Relaxed structures: C4Se6

Hydrostatic pressure was applied to C4Se6. The atoms and the lattice relaxed at each pressure.

C4Se6 (P21/c), relaxed in r2SCAN+D3(BJ) (GPAW) (doubtful: it relaxed to a cell whose proportions differ from the given one's by over 8%):
{"group": "P2_1/c", "cell": {"a": 6.126, "b": 6.88, "c": 10.786, "beta": 106.23}, "sites": [["C", "4e", 0.0714, 0.5085, 0.9623], ["C", "4e", 0.2179, 0.1811, 0.1056], ["Se", "4e", 0.0335, 0.7207, 0.8479], ["Se", "4e", 0.2967, 0.1829, 0.4743], ["Se", "4e", 0.3811, 0.5228, 0.6881]]}

C4Se6 (P21/c), at 1 GPa, relaxed in rVV10 (our DFT code):
{"group": "P2_1/c", "cell": {"a": 6.124, "b": 6.758, "c": 10.613, "beta": 105.81}, "sites": [["C", "4e", 0.0734, 0.5111, 0.9627], ["C", "4e", 0.2192, 0.1707, 0.105], ["Se", "4e", 0.0402, 0.7338, 0.8482], ["Se", "4e", 0.303, 0.185, 0.4725], ["Se", "4e", 0.3886, 0.5361, 0.691]]}

C4Se6 (P21/c), at 1 GPa, relaxed in r2SCAN+D3(BJ) (GPAW):
{"group": "P2_1/c", "cell": {"a": 5.968, "b": 6.847, "c": 10.543, "beta": 106.69}, "sites": [["C", "4e", 0.0743, 0.5097, 0.9624], ["C", "4e", 0.2185, 0.1769, 0.1043], ["Se", "4e", 0.0403, 0.7265, 0.849], ["Se", "4e", 0.3028, 0.184, 0.4729], ["Se", "4e", 0.3869, 0.5276, 0.6893]]}

C4Se6 (P21/c), at 2 GPa, relaxed in rVV10 (our DFT code):
{"group": "P2_1/c", "cell": {"a": 6.015, "b": 6.735, "c": 10.462, "beta": 106.27}, "sites": [["C", "4e", 0.0753, 0.5116, 0.9629], ["C", "4e", 0.2191, 0.1677, 0.1041], ["Se", "4e", 0.0451, 0.7373, 0.8491], ["Se", "4e", 0.3066, 0.1864, 0.4716], ["Se", "4e", 0.3926, 0.5389, 0.6924]]}

C4Se6 (P21/c), at 2 GPa, relaxed in r2SCAN+D3(BJ) (GPAW):
{"group": "P2_1/c", "cell": {"a": 5.878, "b": 6.797, "c": 10.365, "beta": 106.9}, "sites": [["C", "4e", 0.0761, 0.5107, 0.9625], ["C", "4e", 0.2186, 0.1732, 0.1033], ["Se", "4e", 0.0448, 0.7314, 0.8497], ["Se", "4e", 0.3066, 0.1848, 0.4717], ["Se", "4e", 0.3908, 0.5318, 0.6905]]}

C4Se6 (P21/c), at 4 GPa, relaxed in rVV10 (our DFT code):
{"group": "P2_1/c", "cell": {"a": 5.886, "b": 6.662, "c": 10.234, "beta": 106.77}, "sites": [["C", "4e", 0.0777, 0.5127, 0.963], ["C", "4e", 0.2186, 0.1626, 0.1031], ["Se", "4e", 0.0518, 0.7434, 0.8502], ["Se", "4e", 0.311, 0.1886, 0.4703], ["Se", "4e", 0.3985, 0.5437, 0.6955]]}

C4Se6 (P21/c), at 4 GPa, relaxed in r2SCAN+D3(BJ) (GPAW):
{"group": "P2_1/c", "cell": {"a": 5.767, "b": 6.703, "c": 10.111, "beta": 107.17}, "sites": [["C", "4e", 0.0787, 0.5121, 0.9626], ["C", "4e", 0.2182, 0.1677, 0.1022], ["Se", "4e", 0.0513, 0.7385, 0.8504], ["Se", "4e", 0.3114, 0.1863, 0.4702], ["Se", "4e", 0.3969, 0.5374, 0.6936]]}
